Magnetic moments of LiNi2SnF9 (Cccm)

The starting structure is that of NaPbFe2F9 (C2/c), with Fe replaced by Ni, Na replaced by Li, and Pb replaced by Sn.

Method
VASP relaxed the atoms and the lattice in PBE+U, with PBE PAW potentials (Li_sv, F, Ni_pv, Sn_d), a 520 eV cutoff, Gaussian smearing of 0.05 eV, U = 6.2 eV on Ni d and 4×4×3 k-points along the computed cell's own vectors. r2SCAN was run once at that geometry, with no U, from the same starting spins. The spins are collinear and spin–orbit coupling is left out, so no moment has an orbital part. An atom's moment is the part within a sphere round it, so the atoms' moments needn't add up to the cell's. In a test, such moments on V to Ni lay typically 0.2 to 0.4 μB from measured ordered moments. In a test, a search of spin orders like the one below ended with antiparallel spins for three in four known antiferromagnets, and with parallel ones for seven in eight ferromagnets.

Computing times, on virtual CPUs of a shared Intel Xeon server
Method | k-points | Work | Runs | Total CPU time
PBE+U (VASP) | 4×4×3 | 1 cell of 26 atoms, relaxed | 6 | 5.5 h
r2SCAN (VASP) | 4×4×3 | 1 cell of 26 atoms, fixed geometry | 1 | 2.3 h
A total includes any relaxation, mostly from another method's geometry, and further runs for band edges, spin states, other properties or references, whose cells and meshes can differ.

A machine-learned potential finds that the relaxed structure, once disturbed, distorts and gains about 14 meV per atom or more. The atoms moved far, or the cell changed much in shape, as it relaxed. So its bonds may not be those of the starting structure. The PBE+U formation energy is against the pure elements, each relaxed by the same method but with no U on Ni. It includes the fitted corrections of Wang et al. (2021) that the Materials Project uses: −0.462 eV for each F and −2.541 eV for each Ni. In a test on known compounds, such values lay typically 0.05 eV per atom from measured enthalpies, and over 0.18 in one case of ten. It doesn't show whether the crystal is stable against other compounds.

Results
Net spin moment of the 26-atom cell: PBE+U gives 0.00 μB, r2SCAN gives 0.00 μB
Formation energy: PBE+U gives −2.563 eV/atom
Volume: PBE+U gives 11.66 Å³ per atom

In PBE+U the state given has antiparallel spins that cancel, and a gap at the computed k-points. Its spins started with sizes of 3 μB on Ni. The crystal was first relaxed from a start with parallel spins, and two other patterns of signs were then tried at that geometry. The lower lay 9 meV per atom of Ni below the first state, so it was relaxed in its turn and is the one given. The first had parallel spins, with a net moment of 8.00 μB for this cell. So small a difference leaves the true order open. The relaxation kept the symmetry of the atoms and their starting spins. Any distortions of under 0.02 Å were then averaged out. The crystal started in the space group C2/c and ended in Cccm. That change may belong to this one state at 0 K, and need not be seen in a sample.

Structure
The crystal is orthorhombic (Cccm). Its 26-atom cell in JSON:
{"lattice_angstrom": [[3.5287, -5.6299, 0.1013], [3.5287, 5.6299, 0.1013], [-0.2188, 0.0, 7.6224]], "species": ["Li", "Li", "F", "F", "F", "F", "F", "F", "F", "F", "F", "F", "F", "F", "F", "F", "F", "F", "F", "F", "Ni", "Ni", "Ni", "Ni", "Sn", "Sn"], "fractional": [[0.0, 0.5, 0.0], [0.5, 0.0, 0.5], [0.814, 0.1707, 0.5], [0.186, 0.8293, 0.5], [0.8293, 0.186, 0.0], [0.1707, 0.814, 0.0], [0.0, 0.0, 0.25], [0.0, 0.0, 0.75], [0.8119, 0.5405, 0.3078], [0.1881, 0.4595, 0.6922], [0.4595, 0.1881, 0.1922], [0.5405, 0.8119, 0.8078], [0.1881, 0.4595, 0.3078], [0.8119, 0.5405, 0.6922], [0.5405, 0.8119, 0.1922], [0.4595, 0.1881, 0.8078], [0.7051, 0.5908, 0.0], [0.2949, 0.4092, 0.0], [0.4092, 0.2949, 0.5], [0.5908, 0.7051, 0.5], [0.0, 0.0, 0.5], [0.0, 0.0, 0.0], [0.0, 0.5, 0.5], [0.5, 0.0, 0.0], [0.5, 0.5, 0.25], [0.5, 0.5, 0.75]]}

Spin moments in μB, in the same order of atoms:
PBE+U: 0.00 0.00 0.00 0.00 0.00 0.00 0.00 0.00 −0.01 −0.01 0.01 0.01 −0.01 −0.01 0.01 0.01 −0.01 −0.01 0.01 0.01 1.84 −1.84 −1.84 1.84 0.00 0.00
r2SCAN: 0.00 0.00 0.00 0.00 0.00 0.00 0.00 0.00 −0.02 −0.02 0.02 0.02 −0.02 −0.02 0.02 0.02 −0.02 −0.02 0.02 0.02 1.75 −1.75 −1.76 1.76 0.00 0.00